Relaxed structures: YPb3

In YPb3, a fraction x of the Y atoms was replaced by Sr. Every composition used one cell of 8 atoms with 2 of these sites, and the atoms and the lattice relaxed.

YPb3 (Pm-3m), relaxed in LDA (GPAW):
{"group": "Pm-3m", "cell": {"a": 4.747}, "sites": [["Pb", "3c", 0, 0.5, 0.5], ["Y", "1a", 0, 0, 0]]}

YPb3 (Pm-3m), relaxed in SCAN (VASP):
{"group": "Pm-3m", "cell": {"a": 4.84}, "sites": [["Pb", "3c", 0, 0.5, 0.5], ["Y", "1a", 0, 0, 0]]}

YPb3 (Pm-3m), relaxed in OFR2 (VASP):
{"group": "Pm-3m", "cell": {"a": 4.807}, "sites": [["Pb", "3c", 0, 0.5, 0.5], ["Y", "1a", 0, 0, 0]]}

YPb3 (Pm-3m), relaxed in optB88-vdW (SIESTA):
{"group": "Pm-3m", "cell": {"a": 4.909}, "sites": [["Pb", "3c", 0, 0.5, 0.5], ["Y", "1a", 0, 0, 0]]}

SrYPb6 (Fm-3m), relaxed in PBEsol (VASP):
{"group": "Fm-3m", "cell": {"a": 9.735}, "sites": [["Pb", "24d", 0, 0.25, 0.25], ["Sr", "4a", 0, 0, 0], ["Y", "4b", 0, 0, 0.5]]}

SrYPb6 (Fm-3m), relaxed in LDA (GPAW):
{"group": "Fm-3m", "cell": {"a": 9.611}, "sites": [["Pb", "24d", 0, 0.25, 0.25], ["Sr", "4a", 0, 0, 0], ["Y", "4b", 0, 0, 0.5]]}

SrYPb6 (Fm-3m), relaxed in SCAN (VASP):
{"group": "Fm-3m", "cell": {"a": 9.808}, "sites": [["Pb", "24d", 0, 0.25, 0.25], ["Sr", "4a", 0, 0, 0], ["Y", "4b", 0, 0, 0.5]]}

SrYPb6 (Fm-3m), relaxed in OFR2 (VASP):
{"group": "Fm-3m", "cell": {"a": 9.742}, "sites": [["Pb", "24d", 0, 0.25, 0.25], ["Sr", "4a", 0, 0, 0], ["Y", "4b", 0, 0, 0.5]]}

SrYPb6 (Fm-3m), relaxed in HSE06 (VASP):
{"group": "Fm-3m", "cell": {"a": 9.843}, "sites": [["Pb", "24d", 0, 0.25, 0.25], ["Sr", "4a", 0, 0, 0], ["Y", "4b", 0, 0, 0.5]]}

SrYPb6 (Fm-3m), relaxed in optB88-vdW (SIESTA):
{"group": "Fm-3m", "cell": {"a": 9.954}, "sites": [["Pb", "24d", 0, 0.25, 0.25], ["Sr", "4a", 0, 0, 0], ["Y", "4b", 0, 0, 0.5]]}

SrPb3 (Pm-3m), relaxed in OFR2 (VASP):
{"group": "Pm-3m", "cell": {"a": 4.948}, "sites": [["Pb", "3c", 0, 0.5, 0.5], ["Sr", "1a", 0, 0, 0]]}

SrPb3 (Pm-3m), relaxed in optB88-vdW (SIESTA):
{"group": "Pm-3m", "cell": {"a": 5.061}, "sites": [["Pb", "3c", 0, 0.5, 0.5], ["Sr", "1a", 0, 0, 0]]}
